Relaxed structures: SbO2

In SbO2, one Sb atom in 12 (4-fold site) was replaced by Ge, Se or Te. All runs used one cell of 36 atoms, in which the atoms and the lattice relaxed.

Ge substituting for Sb (4-fold site) in SbO2 (C2/c), 1 in 12, spin-polarized, relaxed in PBEsol:
36
Lattice="1.3307 -4.8681 -5.2247 -4.6918 2.4353 -5.2271 7.3516 2.4339 -5.2236" pbc="T T T"
O 5.371 0.257 -12.167
Sb 2.992 -1.338 -11.772
Sb 2.996 3.512 -11.725
O 0.614 0.273 -11.353
O 3.836 2.008 -10.621
Sb -0.337 -1.217 -10.447
O 1.502 -1.996 -10.286
O 1.486 2.855 -10.266
O 4.714 -0.246 -9.552
O -1.311 -2.691 -9.545
Sb 2.32 1.346 -9.127
O -0.045 -0.235 -8.755
O 5.957 -2.666 -8.731
O 3.107 -1.993 -7.963
O -2.857 0.433 -8.001
O 3.161 2.859 -8.012
Sb 4.973 -1.191 -7.823
Sb -1.012 1.228 -7.838
Sb 4.999 3.635 -7.843
O 0.827 -2.889 -7.681
O 6.833 -0.393 -7.668
O 0.829 2.026 -7.668
O 4.028 0.3 -6.941
O -1.986 2.705 -6.934
Ge 1.67 -1.72 -6.546
O -0.71 0.297 -6.119
O 5.316 2.696 -6.123
O 2.498 -2.883 -5.389
O 2.506 2.052 -5.386
Sb -1.657 -1.202 -5.246
Sb 4.339 1.223 -5.216
O 0.216 -1.988 -5.112
O 3.351 -0.226 -4.306
Sb 1.023 1.359 -3.969
Sb 0.972 -3.476 -3.89
O -1.359 -0.26 -3.524

Se substituting for Sb (4-fold site) in SbO2 (C2/c), 1 in 12, relaxed in PBEsol:
36
Lattice="1.3795 -4.8956 -5.223 -4.7154 2.4594 -5.1978 7.4516 2.4405 -5.2581" pbc="T T T"
O 5.474 0.273 -12.186
Sb 3.086 -1.367 -11.787
Sb 3.111 3.558 -11.703
O 0.692 0.292 -11.317
O 3.922 2.045 -10.606
Sb -0.233 -1.238 -10.441
O 1.599 -2.025 -10.27
O 1.561 2.879 -10.285
O 4.812 -0.252 -9.553
O -1.262 -2.677 -9.548
Sb 2.378 1.361 -9.165
O 6.071 -2.687 -8.73
O -0.033 -0.25 -8.74
O -2.852 0.451 -7.967
O 3.198 2.854 -8.009
O 3.167 -2.058 -7.944
Sb 5.032 3.654 -7.855
Sb 5.082 -1.192 -7.829
Sb -0.984 1.233 -7.829
O 6.952 -0.372 -7.699
O 0.87 2.036 -7.687
O 0.92 -2.871 -7.611
O 4.096 0.28 -6.946
O -1.948 2.738 -6.939
Se 1.795 -1.753 -6.594
O -0.674 0.317 -6.101
O 5.359 2.723 -6.121
O 2.548 -2.871 -5.481
O 2.541 2.039 -5.38
Sb -1.644 -1.194 -5.221
Sb 4.418 1.219 -5.225
O 0.269 -1.993 -5.112
O 3.398 -0.239 -4.329
Sb 1.074 1.296 -4.05
Sb 0.935 -3.479 -3.847
O -1.341 -0.208 -3.5

Te substituting for Sb (4-fold site) in SbO2 (C2/c), 1 in 12, relaxed in PBEsol:
36
Lattice="1.3683 -4.9027 -5.2418 -4.7083 2.4469 -5.2099 7.4525 2.4532 -5.2694" pbc="T T T"
O 5.47 0.269 -12.217
Sb 3.071 -1.388 -11.811
Sb 3.089 3.548 -11.773
O 0.69 0.264 -11.365
O 3.921 2.057 -10.644
Sb -0.26 -1.244 -10.469
O 1.578 -2.05 -10.312
O 1.563 2.872 -10.327
O -1.287 -2.691 -9.564
O 4.815 -0.252 -9.584
Sb 2.391 1.378 -9.193
O 6.062 -2.708 -8.768
O 0.008 -0.269 -8.75
O 3.19 -2.024 -7.994
O -2.838 0.419 -7.989
O 3.21 2.861 -8.031
Sb 5.096 -1.207 -7.865
Sb -0.974 1.219 -7.851
Sb 5.054 3.664 -7.878
O 0.874 -2.859 -7.665
O 6.964 -0.392 -7.732
O 0.88 2.025 -7.706
O 4.08 0.252 -6.961
O -1.949 2.706 -6.946
Te 1.706 -1.503 -6.548
O 5.371 2.714 -6.157
O -0.638 0.242 -6.146
O 2.552 -2.861 -5.434
O 2.539 2.031 -5.394
Sb -1.676 -1.208 -5.233
Sb 4.411 1.225 -5.25
O 0.245 -2.024 -5.102
O 3.408 -0.261 -4.357
Sb 1.071 1.358 -3.973
Sb 1.009 -3.526 -3.855
O -1.354 -0.233 -3.518
